Relaxed structures: RbTlZn2Sb2

One point defect at a time was put into RbTlZn2Sb2: Zn vacancy; Rb vacancy; Tl-on-Rb antisite. The perfect cell has 24 atoms. Its lattice was held, and the atoms relaxed.

A neutral Zn vacancy in RbTlZn2Sb2 (P-3m1), 24-atom cell, spin-polarized, relaxed in r2SCAN (VASP):
{"group": "P3m1", "cell": {"a": 9.057, "c": 10.673}, "sites": [["Rb", "1b", "1/3", "2/3", 0.0019], ["Rb", "3d", 0.331, 0.1655, 0.0046], ["Sb", "1a", 0, 0, 0.7399], ["Sb", "1c", "2/3", "1/3", 0.2711], ["Sb", "3d", 0.163, 0.3259, 0.267], ["Sb", "3d", 0.5004, 0.0007, 0.7356], ["Tl", "1b", "1/3", "2/3", 0.4882], ["Tl", "3d", 0.3177, 0.1588, 0.4904], ["Zn", "1c", "2/3", "1/3", 0.7228], ["Zn", "3d", 0.0052, 0.5026, 0.276], ["Zn", "3d", 0.1672, 0.3343, 0.7245]]}

A neutral Zn vacancy in RbTlZn2Sb2 (P-3m1), 24-atom cell, spin-polarized, relaxed in PBEsol (VASP):
{"group": "P3m1", "cell": {"a": 9.023, "c": 10.292}, "sites": [["Rb", "1b", "1/3", "2/3", 0.0013], ["Rb", "3d", 0.3334, 0.1667, 0.0041], ["Sb", "1a", 0, 0, 0.7393], ["Sb", "1c", "2/3", "1/3", 0.2824], ["Sb", "3d", 0.1607, 0.3214, 0.2719], ["Sb", "3d", 0.5005, 0.001, 0.7293], ["Tl", "1b", "1/3", "2/3", 0.4905], ["Tl", "3d", 0.3185, 0.1592, 0.4945], ["Zn", "1c", "2/3", "1/3", 0.7102], ["Zn", "3d", 0.0071, 0.5036, 0.2842], ["Zn", "3d", 0.167, 0.334, 0.7142]]}

A neutral Rb vacancy in RbTlZn2Sb2 (P-3m1), 24-atom cell, relaxed in r2SCAN (VASP):
{"group": "P-3m1", "cell": {"a": 9.057, "c": 10.673}, "sites": [["Rb", "3e", 0, 0.5, 0], ["Sb", "2d", "1/3", "2/3", 0.2637], ["Sb", "6i", 0.1668, 0.3335, 0.7355], ["Tl", "1b", 0, 0, 0.5], ["Tl", "3f", 0, 0.5, 0.5], ["Zn", "2d", "1/3", "2/3", 0.7218], ["Zn", "6i", 0.1656, 0.3313, 0.2704]]}

A neutral Rb vacancy in RbTlZn2Sb2 (P-3m1), 24-atom cell, relaxed in PBEsol (VASP):
{"group": "P-3m1", "cell": {"a": 9.023, "c": 10.292}, "sites": [["Rb", "3e", 0, 0.5, 0], ["Sb", "2d", "1/3", "2/3", 0.2689], ["Sb", "6i", 0.1668, 0.3336, 0.7326], ["Tl", "1b", 0, 0, 0.5], ["Tl", "3f", 0, 0.5, 0.5], ["Zn", "2d", "1/3", "2/3", 0.7086], ["Zn", "6i", 0.1656, 0.3312, 0.2827]]}

A neutral Tl-on-Rb antisite in RbTlZn2Sb2 (P-3m1), 24-atom cell, relaxed in r2SCAN (VASP):
{"group": "P-3m1", "cell": {"a": 9.057, "c": 10.673}, "sites": [["Rb", "3e", 0, 0.5, 0], ["Sb", "2d", "1/3", "2/3", 0.2632], ["Sb", "6i", 0.1659, 0.3318, 0.74], ["Tl", "1a", 0, 0, 0], ["Tl", "1b", 0, 0, 0.5], ["Tl", "3f", 0, 0.5, 0.5], ["Zn", "2d", "1/3", "2/3", 0.7327], ["Zn", "6i", 0.1665, 0.333, 0.2681]]}

A neutral Tl-on-Rb antisite in RbTlZn2Sb2 (P-3m1), 24-atom cell, relaxed in PBEsol (VASP):
{"group": "P-3m1", "cell": {"a": 9.023, "c": 10.292}, "sites": [["Rb", "3e", 0, 0.5, 0], ["Sb", "2d", "1/3", "2/3", 0.2684], ["Sb", "6i", 0.1657, 0.3314, 0.7363], ["Tl", "1a", 0, 0, 0], ["Tl", "1b", 0, 0, 0.5], ["Tl", "3f", 0, 0.5, 0.5], ["Zn", "2d", "1/3", "2/3", 0.7234], ["Zn", "6i", 0.1665, 0.333, 0.2772]]}
